Relaxed structures: B2NP

One point defect at a time was put into B2NP: B vacancy (4-fold site); B vacancy (3-fold site); P-on-N antisite. The perfect cell has 36 atoms. Its lattice was held, and the atoms relaxed.

A neutral B vacancy (3-fold site) in B2NP (P3m1), 36-atom cell, relaxed in PBEsol (GPAW):
{"group": "R3m", "cell": {"a": 8.629, "c": 14.561}, "sites": [["B", "3a", 0, 0, 0.0432], ["B", "3a", 0, 0, 0.38], ["B", "9b", 0.1018, 0.5509, 0.2412], ["B", "9b", 0.1067, 0.2135, 0.9052], ["B", "9b", 0.111, 0.5555, 0.9071], ["B", "18c", 0.0169, 0.344, 0.7097], ["N", "9b", 0.0624, 0.5312, 0.3405], ["N", "9b", 0.1095, 0.219, 0.0117], ["N", "9b", 0.11, 0.22, 0.3458], ["P", "3a", 0, 0, 0.1798], ["P", "3a", 0, 0, 0.52], ["P", "3a", 0, 0, 0.8328], ["P", "18c", 0.0036, 0.334, 0.845]]}

A neutral P-on-N antisite in B2NP (P3m1), 36-atom cell, relaxed in PBEsol (GPAW):
{"group": "R3m", "cell": {"a": 8.629, "c": 14.561}, "sites": [["B", "3a", 0, 0, 0.0096], ["B", "3a", 0, 0, 0.3474], ["B", "3a", 0, 0, 0.6621], ["B", "9b", 0.2071, 0.4142, 0.4931], ["B", "9b", 0.2193, 0.4387, 0.1551], ["B", "9b", 0.2196, 0.1098, 0.1561], ["B", "18c", 0.0007, 0.3322, 0.3482], ["N", "3a", 0, 0, 0.121], ["N", "3a", 0, 0, 0.4562], ["N", "18c", 0.0088, 0.3371, 0.1232], ["P", "3a", 0, 0, 0.7899], ["P", "9b", 0.2192, 0.4384, 0.2892], ["P", "9b", 0.2192, 0.4384, 0.6269], ["P", "9b", 0.2222, 0.1111, 0.2912]]}
